Relaxed structures: KHBrI

In KHBrI, one I atom in 8 was replaced by Cl or Se. All runs used one cell of 32 atoms, in which the atoms and the lattice relaxed.

KHBrI (Pm), relaxed in HSE06:
{"group": "Pm", "cell": {"a": 4.94, "b": 4.742, "c": 7.068, "beta": 102.7}, "sites": [["Br", "1b", 0.9611, 0.5, 0.3613], ["H", "1b", 0.1738, 0.5, 0.5452], ["I", "1b", 0.4523, 0.5, 0.862], ["K", "1a", 0.9984, 0, 0.9969]]}

KHBrI (Pm), relaxed in r2SCAN+D4:
{"group": "Pm", "cell": {"a": 4.823, "b": 4.656, "c": 6.796, "beta": 100.68}, "sites": [["Br", "1b", 0.9471, 0.5, 0.3618], ["H", "1b", 0.1708, 0.5, 0.5493], ["I", "1b", 0.4611, 0.5, 0.8484], ["K", "1a", 0.0065, 0, 0.006]]}

Cl substituting for I in KHBrI (Pm), 1 in 8, relaxed in HSE06:
32
Lattice="8.2832 0 6.7682 -1.4855 9.3755 6.8313 -1.4855 -9.3755 6.8313" pbc="T T T"
Br -0.811 2.344 4.269
Br -0.723 -2.387 4.408
K 3.394 -0.013 6.632
K -1.359 -9.29 6.973
K -1.359 -4.773 6.973
K 3.326 -4.792 7.031
I 5.842 2.344 7.576
Cl 1.017 -7.032 7.657
I 1 2.344 7.736
I 0.995 -2.341 7.825
I 5.87 -2.317 7.779
I 0.995 7.029 7.825
H 1.581 -7.032 9.401
H 6.675 2.344 9.791
H 6.78 -2.368 9.91
H 1.923 -2.2 9.974
H 1.863 2.344 9.956
H 1.923 6.888 9.974
Br 2.251 -7.032 10.778
Br -2.208 -2.3 11.239
Br 2.697 -2.168 11.234
Br 2.62 2.344 11.225
Br 2.697 6.855 11.234
Br -2.003 2.344 11.268
K 1.908 -4.675 13.463
K 6.785 -0.018 13.606
K 6.785 4.705 13.606
K 1.841 0.104 13.862
I 4.385 -2.37 14.611
I 4.411 2.344 14.695
H 5.295 -2.32 16.742
H 5.444 2.344 16.816

Cl substituting for I in KHBrI (Pm), 1 in 8, relaxed in PBEsol:
32
Lattice="8.1853 0 6.529 -1.4163 9.198 6.5294 -1.4163 -9.198 6.5294" pbc="T T T"
Br -0.685 2.3 4.117
Br -0.624 -2.361 4.253
K 3.349 0.005 6.271
K -1.327 -9.137 6.61
K -1.327 -4.66 6.61
K 3.309 -4.687 6.687
Cl 1.027 -6.899 7.408
I 5.753 2.3 7.395
I 1.007 2.3 7.518
I 1.01 -2.276 7.571
I 5.793 -2.269 7.558
I 1.01 6.875 7.571
H 1.588 -6.899 8.95
H 6.64 2.3 9.355
H 6.719 -2.333 9.471
H 1.955 -2.142 9.502
H 1.875 2.3 9.493
H 1.955 6.741 9.502
Br 2.345 -6.899 10.406
Br -2.041 -2.238 10.783
Br 2.785 -2.103 10.804
Br -1.874 2.3 10.817
Br 2.677 2.3 10.82
Br 2.785 6.702 10.804
K 1.933 -4.604 12.801
K 6.738 -0.013 12.983
K 6.738 4.612 12.983
K 1.893 0.088 13.216
I 4.376 -2.33 14.087
I 4.423 2.3 14.174
H 5.302 -2.266 16
H 5.429 2.3 16.075

Cl substituting for I in KHBrI (Pm), 1 in 8, relaxed in r2SCAN:
32
Lattice="8.3009 0 6.7137 -1.3706 9.2892 6.6317 -1.3706 -9.2892 6.6317" pbc="T T T"
Br -0.676 2.322 4.116
Br -0.621 -2.396 4.29
K 3.445 -0.01 6.437
K -1.259 -9.21 6.756
K -1.259 -4.724 6.756
K 3.401 -4.748 6.883
Cl 1.083 -6.967 7.511
I 5.842 2.322 7.525
I 1.074 2.322 7.619
I 1.073 -2.314 7.705
I 5.894 -2.29 7.73
I 1.073 6.959 7.705
H 1.659 -6.967 9.132
H 6.771 2.322 9.587
H 6.861 -2.365 9.727
H 2.069 -2.148 9.718
H 1.984 2.322 9.706
H 2.069 6.792 9.718
Br 2.376 -6.967 10.545
Br -1.991 -2.248 10.921
Br 2.88 -2.106 10.984
Br -1.772 2.322 10.955
Br 2.77 2.322 10.99
Br 2.88 6.751 10.984
K 2.075 -4.635 13.069
K 6.918 -0.018 13.297
K 6.918 4.662 13.297
K 2.03 0.104 13.514
I 4.523 -2.354 14.361
I 4.576 2.322 14.446
H 5.49 -2.279 16.358
H 5.662 2.322 16.442
